VNbCO (P3m1)

This crystal was derived from VNbCN (P3m1; itself made from NbN by substitution) by replacing N by O.

We optimised the atoms and lattice with plane-wave PBEsol, keeping the symmetry. For comparison we relaxed it with the machine-learned potential PET-MAD-S 1.6.

Computing times, on virtual CPUs of a shared Intel Xeon (Granite Rapids) server
Method | k-points | One run
PBEsol | 15×15×7 | 45 s on 1 CPU
r2SCAN | 15×15×7 | 84 s on 1 CPU
PET-MAD-S 1.6 | n/a | under 1 s on 1 CPU
One run is the wall time to compute the 4-atom cell from scratch, at fixed geometry with those k-points, plus any analysis of its bands, orbitals and charges, which differs between methods.

The formation energy's elemental references include diamond-cubic C. The plasma energy is the unscreened one, from the bands' slopes on the Fermi surface, which was sampled on a fine grid of its own, and not on the k-mesh. It is not the plasmon's energy, which is shifted by transitions between bands. Among metals that have been measured, Drude fits to optical data mostly come within 10% of such values for simple and noble metals. They are up to about 40% lower for transition metals and their compounds, and lower still for strongly correlated ones. The mean over directions is a root mean square. The resistivity is only the part that phonons cause in a perfect, ordered crystal, by the Boltzmann equation with harmonic phonons and no thermal expansion. In tests, half of 39 compounds measured 1.2 to 2 times PBEsol's, in part from their defects. A third measured more, carbides often several times as much, and a few somewhat less. Oxides are less sure: PBEsol's is a quarter of a clean crystal's in IrO₂, and too high in RuO₂. The mean over directions is the inverse of the mean conductivity, and is near a polycrystal's value.

The crystal is trigonal (P3m1). Its primitive cell in POSCAR format:
VNbCO
1.0
2.8995 0 0
-1.4497 2.511 0
0 0 5.417
C O V Nb
1 1 1 1
Direct
0 0 0.5162
0 0 0.9901
0.6667 0.3333 0.7302
0.3333 0.6667 0.2635

Method | Formation energy (eV/atom) | Volume per atom (Å³) | Resistivity from phonons at 300 K (mean over directions), in μΩ cm | Drude plasma energy (mean over directions), in eV
PBEsol | −1.200 | 9.86 | 35.3 | 3.51
PET-MAD-S 1.6 | n/a | 10.08 | n/a | n/a

It has no band gap in PBEsol, and the states at the Fermi level are mainly V d and Nb d.

At 0 K, PBEsol finds no imaginary vibration in a supercell of 72 atoms.